Relaxed structures: Hf4CN3

One point defect at a time was put into Hf4CN3: N-on-C antisite; N vacancy (site 1 of 4); Hf vacancy (site 4 of 4). The perfect cell has 48 atoms. Its lattice was held, and the atoms relaxed.

Hf4CN3 (C2/m), relaxed in r2SCAN:
{"group": "C2/m", "cell": {"a": 5.584, "b": 3.224, "c": 21.104, "beta": 95.06}, "sites": [["C", "4i", 0.1245, 0, 0.3737], ["Hf", "4i", 0.0616, 0, 0.185], ["Hf", "4i", 0.0626, 0.5, 0.688], ["Hf", "4i", 0.1874, 0.5, 0.0623], ["Hf", "4i", 0.1882, 0, 0.5646], ["N", "2a", 0, 0, 0], ["N", "2d", 0, 0.5, 0.5], ["N", "4i", 0.1254, 0.5, 0.8761], ["N", "4i", 0.2486, 0.5, 0.246]]}

Hf4CN3 (C2/m), relaxed in PBEsol:
{"group": "C2/m", "cell": {"a": 5.554, "b": 3.207, "c": 20.969, "beta": 95.07}, "sites": [["C", "4i", 0.1246, 0, 0.3737], ["Hf", "4i", 0.0617, 0, 0.1852], ["Hf", "4i", 0.0627, 0.5, 0.6883], ["Hf", "4i", 0.1874, 0.5, 0.0622], ["Hf", "4i", 0.1881, 0, 0.5643], ["N", "2a", 0, 0, 0], ["N", "2d", 0, 0.5, 0.5], ["N", "4i", 0.1254, 0.5, 0.8762], ["N", "4i", 0.2487, 0.5, 0.2464]]}

A neutral N-on-C antisite in Hf4CN3 (C2/m), 48-atom cell, relaxed in r2SCAN:
48
Lattice="0 5.5836 0 -4.8355 2.7918 0 -1.6118 0.9306 21.022" pbc="T T T"
Hf -1.613 0.931 1.309
Hf -3.224 3.723 1.309
Hf -4.836 6.515 1.309
N -3.223 1.861 2.604
N -4.837 4.654 2.604
N -1.612 4.652 2.604
Hf -4.834 2.792 3.887
Hf -1.613 2.792 3.892
Hf -3.223 5.583 3.887
N -1.612 0.93 5.176
N -3.224 3.723 5.178
N -4.835 6.515 5.176
Hf -3.225 1.862 6.567
Hf -4.833 4.652 6.567
Hf -1.613 4.653 6.567
C -4.836 2.792 7.865
C -1.612 2.792 7.864
C -3.224 5.584 7.865
Hf -1.611 0.93 9.154
Hf -3.224 3.723 9.171
Hf -4.834 6.514 9.154
N -4.839 4.655 10.533
N -1.608 4.655 10.534
N -3.224 7.44 10.534
Hf -1.59 2.779 11.87
Hf -3.224 5.609 11.871
Hf -4.858 8.363 11.871
C -1.612 0.931 13.164
N -3.224 3.722 13.166
C -4.836 6.514 13.164
Hf -4.855 4.664 14.467
Hf -1.592 4.664 14.465
Hf -3.223 7.422 14.465
N -1.609 2.79 15.83
N -3.223 5.587 15.83
N -4.839 8.373 15.83
Hf -3.223 3.722 17.107
Hf -4.836 6.515 17.13
Hf -1.613 6.514 17.13
N -3.224 1.866 18.412
N -4.831 4.651 18.41
N -1.616 4.651 18.412
Hf -1.611 2.791 19.704
Hf -3.223 5.584 19.705
Hf -4.836 8.375 19.705
N -1.611 0.931 21.015
N -3.224 3.723 21.015
N -4.836 6.514 21.015

A neutral N-on-C antisite in Hf4CN3 (C2/m), 48-atom cell, relaxed in PBEsol:
48
Lattice="0 5.554 0 -4.8099 2.777 0 -1.6033 0.9257 20.8875" pbc="T T T"
Hf -1.604 0.926 1.299
Hf -3.207 3.703 1.299
Hf -4.811 6.48 1.299
N -3.206 1.852 2.587
N -4.811 4.629 2.587
N -1.603 4.628 2.587
Hf -4.809 2.777 3.869
Hf -1.604 2.777 3.872
Hf -3.206 5.553 3.869
N -3.207 3.703 5.152
N -4.81 6.48 5.15
N -1.604 6.479 5.15
Hf -3.207 1.852 6.518
Hf -4.808 4.627 6.518
Hf -1.604 4.629 6.518
C -4.81 2.777 7.815
C -1.603 2.777 7.814
C -3.207 5.554 7.815
Hf -1.603 0.925 9.103
Hf -3.207 3.703 9.118
Hf -4.809 6.479 9.103
N -4.814 4.63 10.464
N -1.599 4.631 10.464
N -3.206 7.4 10.464
Hf -1.587 2.767 11.788
Hf -3.207 5.574 11.789
Hf -4.827 8.322 11.789
C -1.603 0.926 13.079
N -3.207 3.703 13.08
C -4.81 6.479 13.079
Hf -4.824 4.637 14.378
Hf -1.588 4.636 14.377
Hf -3.206 7.388 14.377
N -1.6 2.775 15.723
N -3.206 5.558 15.723
N -4.814 8.328 15.723
Hf -1.604 0.926 17.013
Hf -3.206 3.702 16.996
Hf -4.81 6.48 17.013
N -3.207 1.855 18.295
N -4.807 4.627 18.293
N -1.606 4.627 18.295
Hf -4.81 2.777 19.581
Hf -1.603 2.777 19.581
Hf -3.206 5.554 19.581
N -1.603 0.926 20.881
N -3.207 3.703 20.881
N -4.81 6.479 20.881

A neutral N vacancy (site 1 of 4) in Hf4CN3 (C2/m), 48-atom cell, relaxed in r2SCAN:
47
Lattice="0 5.5836 0 -4.8355 2.7918 0 -1.6118 0.9306 21.022" pbc="T T T"
N -0.002 0.004 0.015
N -1.617 2.791 0.015
N -3.224 5.584 0.015
Hf -1.614 0.931 1.293
Hf -3.225 3.724 1.293
Hf -4.837 6.515 1.29
N -1.606 4.649 2.603
N -4.837 4.662 2.604
N -3.233 7.441 2.604
Hf -4.838 2.795 3.899
Hf -1.616 2.792 3.899
Hf -3.221 5.582 3.898
N -3.224 3.723 5.179
N -4.836 6.514 5.169
N -1.613 6.514 5.179
Hf -3.222 1.862 6.554
Hf -4.836 4.652 6.554
Hf -1.613 4.654 6.554
C -4.835 2.792 7.857
C -1.612 2.792 7.857
C -3.224 5.584 7.857
Hf -3.222 3.723 9.153
Hf -4.835 6.514 9.154
Hf -1.611 6.513 9.153
N -4.835 4.654 10.516
N -1.61 4.652 10.512
N -3.224 7.444 10.516
Hf -4.834 2.792 11.866
Hf -1.612 2.791 11.866
Hf -3.223 5.583 11.866
C -3.215 3.726 13.162
C -4.842 6.518 13.163
C -1.611 6.505 13.162
Hf -3.222 1.86 14.479
Hf -4.834 4.652 14.479
Hf -1.61 4.652 14.484
N -4.832 2.792 15.831
N -1.61 2.788 15.831
N -3.223 5.583 15.83
Hf -1.61 0.971 17.121
Hf -3.258 3.701 17.121
Hf -4.795 6.491 17.12
N -3.223 1.862 18.418
N -4.836 4.652 18.418
Hf -4.807 2.81 19.721
Hf -1.613 2.758 19.721
Hf -3.259 5.604 19.722

A neutral N vacancy (site 1 of 4) in Hf4CN3 (C2/m), 48-atom cell, relaxed in PBEsol:
47
Lattice="0 5.554 0 -4.8099 2.777 0 -1.6033 0.9257 20.8875" pbc="T T T"
N -1.603 2.778 0.006
N -3.21 5.556 0.006
N -0.001 5.553 0.006
Hf -1.604 0.926 1.29
Hf -3.207 3.703 1.29
Hf -4.81 6.48 1.278
N -4.811 4.638 2.587
N -1.596 4.624 2.586
N -3.215 7.401 2.587
Hf -4.812 2.779 3.877
Hf -1.606 2.777 3.877
Hf -3.205 5.553 3.876
N -4.81 6.48 5.145
N -3.207 3.704 5.152
N -1.604 6.479 5.152
Hf -3.206 1.852 6.507
Hf -4.81 4.627 6.507
Hf -1.604 4.629 6.507
C -4.81 2.777 7.808
C -1.603 2.777 7.808
C -3.206 5.554 7.808
Hf -3.205 3.703 9.101
Hf -4.81 6.48 9.102
Hf -1.603 6.478 9.101
N -4.81 4.63 10.448
N -1.602 4.627 10.445
N -3.207 7.404 10.448
Hf -4.81 2.777 11.784
Hf -1.603 2.777 11.784
Hf -3.206 5.554 11.784
C -3.199 3.707 13.078
C -4.816 6.483 13.079
C -1.603 6.471 13.078
Hf -3.206 1.851 14.385
Hf -4.809 4.628 14.385
Hf -1.603 4.628 14.399
N -4.809 2.776 15.73
N -1.602 2.777 15.73
N -3.205 5.553 15.729
Hf -1.602 0.98 17.001
Hf -3.253 3.675 17.001
Hf -4.76 6.451 17.001
N -3.206 1.852 18.301
N -4.81 4.628 18.301
Hf -1.604 2.727 19.604
Hf -4.767 2.803 19.604
Hf -3.253 5.581 19.605

A neutral Hf vacancy (site 4 of 4) in Hf4CN3 (C2/m), 48-atom cell, relaxed in r2SCAN:
47
Lattice="0 5.5836 0 -4.8355 2.7918 0 -1.6118 0.9306 21.022" pbc="T T T"
N 0 0 0.002
N -1.612 2.792 0.001
N -3.224 5.583 0.002
Hf -1.612 0.931 1.308
Hf -3.223 3.722 1.308
Hf -4.836 6.514 1.308
N -3.223 1.862 2.611
N -4.836 4.653 2.611
N -1.612 4.652 2.611
Hf -1.612 2.792 3.889
Hf -3.223 5.584 3.891
Hf -4.835 8.374 3.891
N -1.612 0.934 5.183
N -3.219 3.72 5.183
N -4.839 6.513 5.183
Hf -4.83 4.65 6.571
Hf -1.612 4.66 6.573
Hf -3.23 7.442 6.573
C -1.612 2.792 7.847
C -4.836 2.791 7.855
C -3.223 5.584 7.855
Hf -1.611 0.968 9.219
Hf -3.19 3.703 9.22
Hf -4.867 6.495 9.219
N -4.735 4.595 10.45
N -1.612 4.77 10.45
N -3.325 7.386 10.45
Hf -3.224 5.584 11.834
Hf -4.836 8.375 11.834
C -3.298 3.765 13.222
C -1.612 6.428 13.222
C -4.761 6.557 13.222
Hf -3.184 1.885 14.393
Hf -1.612 4.607 14.393
Hf -4.877 4.677 14.392
N -1.612 2.792 15.84
N -3.224 5.585 15.866
N -4.836 8.375 15.866
Hf -3.226 3.724 17.132
Hf -4.834 6.515 17.131
Hf -1.612 6.512 17.131
N -3.221 1.862 18.412
N -4.84 4.655 18.412
N -1.611 4.65 18.412
Hf -4.836 2.792 19.715
Hf -1.612 2.792 19.726
Hf -3.224 5.584 19.715

A neutral Hf vacancy (site 4 of 4) in Hf4CN3 (C2/m), 48-atom cell, relaxed in PBEsol:
47
Lattice="0 5.554 0 -4.8099 2.777 0 -1.6033 0.9257 20.8875" pbc="T T T"
N 0 0 0.001
N -1.603 2.777 0
N -3.207 5.554 0.001
Hf -1.604 0.926 1.298
Hf -3.206 3.702 1.298
Hf -4.81 6.48 1.298
N -3.206 1.851 2.593
N -4.81 4.628 2.593
N -1.603 4.628 2.593
Hf -1.604 2.777 3.869
Hf -3.206 5.554 3.872
Hf -4.81 8.33 3.872
N -1.604 0.929 5.158
N -3.202 3.7 5.157
N -4.813 6.478 5.158
Hf -4.804 4.625 6.527
Hf -1.603 4.635 6.528
Hf -3.213 7.402 6.528
C -4.81 2.777 7.81
C -1.603 2.777 7.8
C -3.206 5.554 7.81
Hf -1.603 0.963 9.166
Hf -3.173 3.683 9.167
Hf -4.842 6.461 9.166
N -4.721 4.577 10.387
N -1.603 4.732 10.387
N -3.296 7.354 10.387
Hf -4.81 2.777 11.76
Hf -3.206 5.554 11.76
C -3.271 3.74 13.126
C -1.603 6.405 13.127
C -4.745 6.517 13.127
Hf -3.171 1.873 14.311
Hf -4.847 4.65 14.31
Hf -1.604 4.587 14.311
N -1.603 2.777 15.728
N -3.207 5.555 15.752
N -4.811 8.331 15.752
Hf -3.209 3.704 17.014
Hf -4.808 6.481 17.013
Hf -1.603 6.478 17.013
N -3.204 1.852 18.294
N -4.814 4.631 18.294
N -1.603 4.625 18.294
Hf -4.81 2.777 19.589
Hf -1.603 2.777 19.598
Hf -3.207 5.554 19.589
